Relaxed structures: CoSbO3

Biaxial strain was applied to CoSbO3 in the (001) plane. Positive strain is tensile. Indices refer to the conventional cell of the ordered crystal (P4mm). The atoms and the rest of the lattice relaxed, so that the only stress is the imposed one.

CoSbO3 (P4mm), spin-polarized, unstable to distortion according to a learned potential, relaxed in rev-vdW-DF2 (VASP):
{"group": "P4mm", "cell": {"a": 3.645, "c": 4.728}, "sites": [["Co", "1a", 0, 0, 0.5715], ["O", "1a", 0, 0, 0.1996], ["O", "2c", 0, 0.5, 0.732], ["Sb", "1b", 0.5, 0.5, 0.9934]]}

CoSbO3 (P4mm), -1.6% biaxial strain in the (001) plane, spin-polarized, relaxed in rev-vdW-DF2 (VASP):
{"group": "P4mm", "cell": {"a": 3.587, "c": 4.79}, "sites": [["Co", "1a", 0, 0, 0.5683], ["O", "1a", 0, 0, 0.1996], ["O", "2c", 0, 0.5, 0.7322], ["Sb", "1b", 0.5, 0.5, 0.9961]]}

CoSbO3 (P4mm), -0.8% biaxial strain in the (001) plane, spin-polarized, relaxed in rev-vdW-DF2 (VASP):
{"group": "P4mm", "cell": {"a": 3.616, "c": 4.76}, "sites": [["Co", "1b", 0.5, 0.5, 0.4301], ["O", "1b", 0.5, 0.5, 0.8004], ["O", "2c", 0, 0.5, 0.2679], ["Sb", "1a", 0, 0, 0.0052]]}

CoSbO3 (P4mm), +0.8% biaxial strain in the (001) plane, spin-polarized, relaxed in rev-vdW-DF2 (VASP):
{"group": "P4mm", "cell": {"a": 3.674, "c": 4.694}, "sites": [["Co", "1b", 0.5, 0.5, 0.5733], ["O", "1b", 0.5, 0.5, 0.1994], ["O", "2c", 0, 0.5, 0.7318], ["Sb", "1a", 0, 0, 0.9922]]}

CoSbO3 (P4mm), +1.6% biaxial strain in the (001) plane, spin-polarized, relaxed in rev-vdW-DF2 (VASP):
{"group": "P4mm", "cell": {"a": 3.703, "c": 4.657}, "sites": [["Co", "1b", 0.5, 0.5, 0.4248], ["O", "1b", 0.5, 0.5, 0.801], ["O", "2c", 0, 0.5, 0.2684], ["Sb", "1a", 0, 0, 0.0089]]}

CoSbO3 (P4mm), +1.6% biaxial strain in the (001) plane, other dimensions held, spin-polarized, relaxed in rev-vdW-DF2 (VASP):
{"group": "P4mm", "cell": {"a": 3.703, "c": 4.728}, "sites": [["Co", "1a", 0, 0, 0.5734], ["O", "1a", 0, 0, 0.2031], ["O", "2c", 0, 0.5, 0.7324], ["Sb", "1b", 0.5, 0.5, 0.9872]]}
